PbSnH8 (Amm2)

The starting structure is that of SnH4 (Cmcm), with 1/2 of the Sn replaced by Pb in one ordered arrangement.

How was it computed?
rev-vdW-DF2: plane-wave DFT (Quantum ESPRESSO), gave the structure
LDA: plane-wave DFT (VASP), relaxed for itself

Computing times, on virtual CPUs of a shared server
Method | k-points | One run
rev-vdW-DF2 (Quantum ESPRESSO) | 6×9×9 | 2.4 min on 4 CPUs
LDA (VASP) | 6×9×9 | not given
r2SCAN (GPAW) | 6×9×9 | not given
One run is the wall time to compute the 10-atom cell from scratch, at fixed geometry with those k-points, plus any analysis of its bands, orbitals and charges, which differs between methods.

A machine-learned potential finds that this structure, once disturbed, distorts and gains at least 75 meV per atom. The density of states is a broadened average over interpolated bands, and can be 20% or more from the value at the Fermi level itself.

What does the calculation predict?
Formation energy (eV/atom): rev-vdW-DF2 gives 0.174, LDA gives 0.083
Volume per atom (Å³): rev-vdW-DF2 gives 12.03, LDA gives 10.25
Density of states at E_F (states/eV per atom): rev-vdW-DF2 gives 0.15, LDA gives 0.14

It has no band gap in rev-vdW-DF2, and the states at the Fermi level are mainly Sn p and Pb p.

What is known of its stability?
In rev-vdW-DF2 it is unstable against its elements.

Where are the atoms?
The crystal is orthorhombic (Amm2). Its primitive cell in extended XYZ format, in Å:
10
Lattice="4.7945 0 0 0 1.9643 6.3855 0 -1.9643 6.3855" pbc="T T T"
H 0 0 6.339
H 2.397 0 6.445
H 0 0 5.58
H 2.397 0 7.203
H 1.229 0 12.387
H 1.162 0 0.367
H 3.566 0 12.387
H 3.632 0 0.367
Sn 0 0 9.135
Pb 2.397 0 3.644